Crystal record: KLiTa2O6 (Fm-3m)

This crystal was derived from KTaO3 (Pm-3m) by replacing 50% of the K by Li in an ordered pattern.

Method
Our DFT code relaxed the cell in r2SCAN, with our DFT code's soft PAW datasets, plane waves to 500 eV, Gaussian smearing of 0.02 eV. That geometry also served for the hybrid HSE06 (our DFT code) and RPA@r2SCAN (VASP). A copy was also relaxed with PBEsol (VASP).

Computing times, on virtual CPUs of a shared AMD EPYC server
Method | k-points | One run
r2SCAN (our DFT code) | 7×7×7 | 17 s on 1 CPU
PBEsol (VASP) | 7×7×7 | not given
r2SCAN+D3(BJ) (our DFT code) | 7×7×7 | 10 s on 1 CPU
DD-RSH-CAM (VASP) | 4×4×4 | not given
HSE06 (our DFT code) | 4×4×4 | 34 s on 1 CPU
RPA@r2SCAN (VASP) | n/a | not given
One run is the wall time to compute the 10-atom cell from scratch, at fixed geometry with those k-points, plus any analysis of its bands, orbitals and charges, which differs between methods. One run of DD-RSH-CAM (VASP) leaves out the run for its permittivity. The RPA's time for a cell covers about twenty starts of its program, on the primitive cell and several k-meshes, which count as one run.

A machine-learned potential finds that this structure, once disturbed, distorts and gains at least 32 meV per atom. The RPA's numerical error is about 5 meV per atom in a crystal with a clear gap and 15 in one without, or at times three times that, so it doesn't resolve smaller differences.

Structure
Cubic, Fm-3m (No. 225), with a = 7.922 Å
O 24d (0, 1/4, 1/4)
Li 4a (0, 0, 0)
K 4b (0, 0, 1/2)
Ta 8c (1/4, 1/4, 1/4)

Ta has 6 O at 1.98 Å.

Properties
Property | Method and value
Band gap (eV) | r2SCAN gives 2.73, HSE06 gives 3.69, PBEsol gives 2.18
Formation energy (eV/atom) | r2SCAN gives −2.848, PBEsol gives −2.697, RPA@r2SCAN gives −2.801
Volume per atom (Å³) | r2SCAN gives 12.43, PBEsol gives 12.44
Bulk modulus (GPa) | PBEsol gives 207
Harmonic-mean electron mass (m_e) | r2SCAN gives 0.422, PBEsol gives 0.387
Mean electronic permittivity | r2SCAN gives 4.80, PBEsol gives 5.41
Shear modulus (GPa) | PBEsol gives 120
Debye temperature from elasticity (K) | PBEsol gives 603

In r2SCAN the gap is direct in this ordered cell; the valence edge is mainly O p; the conduction edge is mainly Ta d.

Stability
At 0 K, r2SCAN finds it unstable, with imaginary vibration at the zone centre (down to 205i cm⁻¹).